Relaxed structures: TaFeB4

One point defect at a time was put into TaFeB4: B vacancy; Ta vacancy; Fe-on-Ta antisite. The perfect cell has 24 atoms. Its lattice was held, and the atoms relaxed.

TaFeB4 (P6/mmm), relaxed in PBEsol:
{"group": "P6/mmm", "cell": {"a": 3.085, "c": 5.79}, "sites": [["B", "4h", "1/3", "2/3", 0.2796], ["Fe", "1b", 0, 0, 0.5], ["Ta", "1a", 0, 0, 0]]}

A neutral B vacancy in TaFeB4 (P6/mmm), 24-atom cell, relaxed in PBEsol:
{"group": "P3m1", "cell": {"a": 6.17, "c": 5.79}, "sites": [["B", "1a", 0, 0, 0.7182], ["B", "1b", "1/3", "2/3", 0.2792], ["B", "1b", "1/3", "2/3", 0.7241], ["B", "3d", 0.0008, 0.5004, 0.281], ["B", "3d", 0.3298, 0.1649, 0.2836], ["B", "3d", 0.3328, 0.1664, 0.7149], ["B", "3d", 0.5005, 0.001, 0.7225], ["Fe", "1c", "2/3", "1/3", 0.4799], ["Fe", "3d", 0.167, 0.334, 0.503], ["Ta", "1c", "2/3", "1/3", 0.9979], ["Ta", "3d", 0.1662, 0.3323, 0.002]]}

A neutral Ta vacancy in TaFeB4 (P6/mmm), 24-atom cell, relaxed in PBEsol:
{"group": "P6/mmm", "cell": {"a": 6.17, "c": 5.79}, "sites": [["B", "4h", "1/3", "2/3", 0.282], ["B", "12o", 0.1638, 0.3275, 0.2729], ["Fe", "1b", 0, 0, 0.5], ["Fe", "3g", 0, 0.5, 0.5], ["Ta", "3f", 0, 0.5, 0]]}

A neutral Fe-on-Ta antisite in TaFeB4 (P6/mmm), 24-atom cell, spin-polarized, relaxed in PBEsol:
{"group": "P6/mmm", "cell": {"a": 6.17, "c": 5.79}, "sites": [["B", "4h", "1/3", "2/3", 0.2787], ["B", "12o", 0.1651, 0.3302, 0.2763], ["Fe", "1a", 0, 0, 0], ["Fe", "1b", 0, 0, 0.5], ["Fe", "3g", 0, 0.5, 0.5], ["Ta", "3f", 0, 0.5, 0]]}
